Relaxed structures: LaSi2NbO8

In LaSi2NbO8, one Si atom in 6 (site 2 of 2) was replaced by In or Bi. All runs used one cell of 36 atoms, in which the atoms and the lattice relaxed.

In substituting for Si (site 2 of 2) in LaSi2NbO8 (I-4m2), 1 in 6, spin-polarized, relaxed in PBEsol (VASP):
{"group": "I-4m2", "cell": {"a": 6.886, "c": 18.527}, "sites": [["In", "2c", 0, 0.5, 0.25], ["La", "2a", 0, 0, 0], ["La", "4e", 0, 0, 0.3355], ["Nb", "2d", 0, 0.5, 0.75], ["Nb", "4f", 0, 0.5, 0.0747], ["O", "8i", 0, 0.1913, 0.1109], ["O", "8i", 0, 0.1928, 0.779], ["O", "8i", 0, 0.1981, 0.4509], ["O", "8i", 0, 0.3303, 0.3365], ["O", "8i", 0, 0.3327, 0.9762], ["O", "8i", 0, 0.3347, 0.651], ["Si", "2b", 0, 0, 0.5], ["Si", "4e", 0, 0, 0.165], ["Si", "4f", 0, 0.5, 0.5868]]}
